Relaxed structures: CrTe

In CrTe, the spins of the Cr atoms were started parallel, alternating in sign from one plane of Cr to the next, or absent. The atoms, the lattice and the sizes of the moments relaxed in each state.

CrTe (P63/mmc), spins ferromagnetic, relaxed in PBE (VASP):
{"group": "P6_3/mmc", "cell": {"a": 4.128, "c": 6.293}, "sites": [["Cr", "2a", 0, 0, 0], ["Te", "2d", "1/3", "2/3", 0.75]]}

CrTe (P63/mmc), spins ferromagnetic, relaxed in r2SCAN (GPAW):
{"group": "P6_3/mmc", "cell": {"a": 4.122, "c": 6.43}, "sites": [["Cr", "2a", 0, 0, 0], ["Te", "2d", "1/3", "2/3", 0.75]]}

CrTe (P63/mmc), spins alternating (0001) planes, relaxed in PBE (VASP):
{"group": "P6_3/mmc", "cell": {"a": 4.123, "c": 6.02}, "sites": [["Cr", "2a", 0, 0, 0], ["Te", "2d", "1/3", "2/3", 0.75]]}

CrTe (started in P63/mmc), spins alternating (10-10) planes, relaxed in PBE (VASP):
{"group": "Cmcm", "cell": {"a": 4.084, "b": 6.824, "c": 6.476}, "sites": [["Cr", "4a", 0, 0, 0], ["Te", "4c", 0, 0.3384, 0.25]]}

CrTe (P63/mmc), no spin, relaxed in PBE (VASP):
{"group": "P6_3/mmc", "cell": {"a": 4.215, "c": 4.861}, "sites": [["Cr", "2a", 0, 0, 0], ["Te", "2d", "1/3", "2/3", 0.75]]}

CrTe (P63/mmc), no spin, relaxed in r2SCAN (GPAW):
{"group": "P6_3/mmc", "cell": {"a": 4.184, "c": 4.879}, "sites": [["Cr", "2a", 0, 0, 0], ["Te", "2d", "1/3", "2/3", 0.75]]}
